Relaxed structures: RuIrO4

Biaxial strain was applied to RuIrO4 in the (100) plane. Positive strain is tensile. Indices refer to the conventional cell of the ordered crystal (Cmmm). On the tetragonal axes of the simpler crystal in which Ru and Ir aren't told apart, (100) is of the type {110}. The atoms and the rest of the lattice relaxed, so that the only stress is the imposed one.

RuIrO4 (Cmmm), relaxed in vdW-DF2 (SIESTA):
{"group": "Cmmm", "cell": {"a": 6.525, "b": 6.536, "c": 3.234}, "sites": [["Ir", "2c", 0, 0.5, 0.5], ["O", "4h", 0.1924, 0, 0.5], ["O", "4i", 0, 0.3064, 0], ["Ru", "2a", 0, 0, 0]]}

RuIrO4 (Cmmm), -0.75% biaxial strain in the (100) plane, relaxed in r2SCAN (VASP):
{"group": "Cmmm", "cell": {"a": 6.313, "b": 6.376, "c": 3.124}, "sites": [["Ir", "2c", 0, 0.5, 0.5], ["O", "4h", 0.191, 0, 0.5], ["O", "4i", 0, 0.3048, 0], ["Ru", "2a", 0, 0, 0]]}

RuIrO4 (Cmmm), -0.75% biaxial strain in the (100) plane, relaxed in PBEsol (VASP):
{"group": "Cmmm", "cell": {"a": 6.279, "b": 6.351, "c": 3.11}, "sites": [["Ir", "2c", 0, 0.5, 0.5], ["O", "4h", 0.1907, 0, 0.5], ["O", "4i", 0, 0.3053, 0], ["Ru", "2a", 0, 0, 0]]}

RuIrO4 (Cmmm), -0.75% biaxial strain in the (100) plane, relaxed in vdW-DF2 (SIESTA):
{"group": "Cmmm", "cell": {"a": 6.476, "b": 6.561, "c": 3.209}, "sites": [["Ir", "2c", 0, 0.5, 0.5], ["O", "4h", 0.1925, 0, 0.5], ["O", "4i", 0, 0.3059, 0], ["Ru", "2a", 0, 0, 0]]}

RuIrO4 (Cmmm), -1.5% biaxial strain in the (100) plane, relaxed in r2SCAN (VASP):
{"group": "Cmmm", "cell": {"a": 6.265, "b": 6.404, "c": 3.101}, "sites": [["Ir", "2c", 0, 0.5, 0.5], ["O", "4h", 0.1911, 0, 0.5], ["O", "4i", 0, 0.3041, 0], ["Ru", "2a", 0, 0, 0]]}

RuIrO4 (Cmmm), -1.5% biaxial strain in the (100) plane, relaxed in PBEsol (VASP):
{"group": "Cmmm", "cell": {"a": 6.232, "b": 6.379, "c": 3.087}, "sites": [["Ir", "2c", 0, 0.5, 0.5], ["O", "4h", 0.1908, 0, 0.5], ["O", "4i", 0, 0.3045, 0], ["Ru", "2a", 0, 0, 0]]}

RuIrO4 (Cmmm), -1.5% biaxial strain in the (100) plane, relaxed in vdW-DF2 (SIESTA):
{"group": "Cmmm", "cell": {"a": 6.427, "b": 6.588, "c": 3.185}, "sites": [["Ir", "2c", 0, 0.5, 0.5], ["O", "4h", 0.1926, 0, 0.5], ["O", "4i", 0, 0.3054, 0], ["Ru", "2a", 0, 0, 0]]}

RuIrO4 (Cmmm), -2.25% biaxial strain in the (100) plane, relaxed in r2SCAN (VASP):
{"group": "Cmmm", "cell": {"a": 6.217, "b": 6.433, "c": 3.077}, "sites": [["Ir", "2c", 0, 0.5, 0.5], ["O", "4h", 0.1912, 0, 0.5], ["O", "4i", 0, 0.3034, 0], ["Ru", "2a", 0, 0, 0]]}

RuIrO4 (Cmmm), -2.25% biaxial strain in the (100) plane, relaxed in PBEsol (VASP):
{"group": "Cmmm", "cell": {"a": 6.184, "b": 6.408, "c": 3.063}, "sites": [["Ir", "2c", 0, 0.5, 0.5], ["O", "4h", 0.1909, 0, 0.5], ["O", "4i", 0, 0.3038, 0], ["Ru", "2a", 0, 0, 0]]}

RuIrO4 (Cmmm), -2.25% biaxial strain in the (100) plane, relaxed in vdW-DF2 (SIESTA):
{"group": "Cmmm", "cell": {"a": 6.378, "b": 6.613, "c": 3.161}, "sites": [["Ir", "2c", 0, 0.5, 0.5], ["O", "4h", 0.1927, 0, 0.5], ["O", "4i", 0, 0.3048, 0], ["Ru", "2a", 0, 0, 0]]}

RuIrO4 (Cmmm), -2.25% biaxial strain in the (100) plane, other dimensions held, relaxed in r2SCAN (VASP):
{"group": "Cmmm", "cell": {"a": 6.217, "b": 6.349, "c": 3.077}, "sites": [["Ir", "2c", 0, 0.5, 0.5], ["O", "4h", 0.1912, 0, 0.5], ["O", "4i", 0, 0.3037, 0], ["Ru", "2a", 0, 0, 0]]}

RuIrO4 (Cmmm), -2.25% biaxial strain in the (100) plane, other dimensions held, relaxed in PBEsol (VASP):
{"group": "Cmmm", "cell": {"a": 6.184, "b": 6.323, "c": 3.063}, "sites": [["Ir", "2c", 0, 0.5, 0.5], ["O", "4h", 0.1908, 0, 0.5], ["O", "4i", 0, 0.3041, 0], ["Ru", "2a", 0, 0, 0]]}

RuIrO4 (Cmmm), -2.25% biaxial strain in the (100) plane, other dimensions held, relaxed in vdW-DF2 (SIESTA):
{"group": "Cmmm", "cell": {"a": 6.378, "b": 6.536, "c": 3.161}, "sites": [["Ir", "2c", 0, 0.5, 0.5], ["O", "4h", 0.1927, 0, 0.5], ["O", "4i", 0, 0.305, 0], ["Ru", "2a", 0, 0, 0]]}
